Trigonal TiTaWRu3 from first principles

TiTaWRu3 was derived from TiTaNbRu3 (P3m1; itself made from NbRu by substitution) by replacing Nb by W.

We optimised the atoms and lattice with plane-wave r2SCAN, keeping the symmetry. For comparison we relaxed it with the hybrid HSE06.

Computing times, on virtual CPUs of a shared AMD EPYC server
Method | k-points | One run
r2SCAN | 10×10×7 | 67 s on 1 CPU
r2SCAN+SOC | 10×10×7 | 93 s on 2 CPUs
HSE06 | 8×8×6 | 71 s on 4 CPUs
One run is the wall time to compute the 6-atom cell from scratch, at fixed geometry with those k-points, plus any analysis of its bands, orbitals and charges, which differs between methods.

A machine-learned potential finds that this structure, once disturbed, distorts and gains at least 29 meV per atom. The plasma energy is the unscreened one, from the bands' slopes on the Fermi surface, which was sampled on a fine grid of its own, and not on the k-mesh. It is not the plasmon's energy, which is shifted by transitions between bands. Among metals that have been measured, Drude fits to optical data mostly come within 10% of such values for simple and noble metals. They are up to about 40% lower for transition metals and their compounds, and lower still for strongly correlated ones. The mean over directions is a root mean square. Spin-orbit coupling can matter with Ta and W: in tests on metals with 5d elements, it lowered the plasma energy by 5% typically and 17% at most. The product ρλ of resistivity and mean free path follows from the Fermi surface alone, which was sampled on a fine grid of its own, and not on the k-mesh. It assumes one mean free path λ for all electrons, and gives neither ρ nor λ by itself. The smaller it is, the less resistivity a thin film's or wire's surfaces add. As a guide to real films it is rough: among metals that have been measured, fits to resistivity against thickness match it for some, and are larger for most, at times tenfold. The mean over directions is a harmonic one. Spin-orbit coupling can matter with Ta and W: in tests on W and Pt, it raised ρλ by 10 to 25%. HSE06 tends to make a metal's bands too wide and its moments too large, so a GGA is often nearer to measurement.

The crystal is trigonal (P3m1). Its primitive cell in fractional coordinates:
a, b, c = 4.367, 4.367, 5.456 Å; α, β, γ = 90°, 90°, 120°
Ti 0.3333 0.6667 0.6833
W 0 0 0.991
Ru 0.6667 0.3333 0.8122
Ru 0 0 0.5025
Ru 0.3333 0.6667 0.1945
Ta 0.6667 0.3333 0.3165

Property | r2SCAN | HSE06
Formation energy (eV/atom) | −0.267 | −0.340
Volume per atom (Å³) | 15.02 | 14.87
Drude plasma energy (mean over directions), in eV | 3.62 | n/a
Resistivity times mean free path, ρλ (mean over directions), in 10⁻¹⁶ Ω m² | 10.1 | n/a

It has no band gap in r2SCAN, and the states at the Fermi level are mainly Ru d and W d. It has none in HSE06 either.

At 0 K, PBEsol in a DFT program finds it unstable against strain.